Relaxed structures: RuAl2Co

Hydrostatic pressure was applied to RuAl2Co. The atoms and the lattice relaxed at each pressure.

RuAl2Co (Fm-3m), at 5 GPa, relaxed in PBEsol (Quantum ESPRESSO):
{"group": "Fm-3m", "cell": {"a": 5.768}, "sites": [["Al", "8c", 0.25, 0.25, 0.25], ["Co", "4a", 0, 0, 0], ["Ru", "4b", 0, 0, 0.5]]}

RuAl2Co (Fm-3m), at 10 GPa, relaxed in PBEsol (Quantum ESPRESSO):
{"group": "Fm-3m", "cell": {"a": 5.726}, "sites": [["Al", "8c", 0.25, 0.25, 0.25], ["Co", "4a", 0, 0, 0], ["Ru", "4b", 0, 0, 0.5]]}

RuAl2Co (Fm-3m), at 15 GPa, relaxed in PBEsol (Quantum ESPRESSO):
{"group": "Fm-3m", "cell": {"a": 5.689}, "sites": [["Al", "8c", 0.25, 0.25, 0.25], ["Co", "4a", 0, 0, 0], ["Ru", "4b", 0, 0, 0.5]]}

RuAl2Co (Fm-3m), at 20 GPa, relaxed in PBEsol (Quantum ESPRESSO):
{"group": "Fm-3m", "cell": {"a": 5.655}, "sites": [["Al", "8c", 0.25, 0.25, 0.25], ["Co", "4a", 0, 0, 0], ["Ru", "4b", 0, 0, 0.5]]}
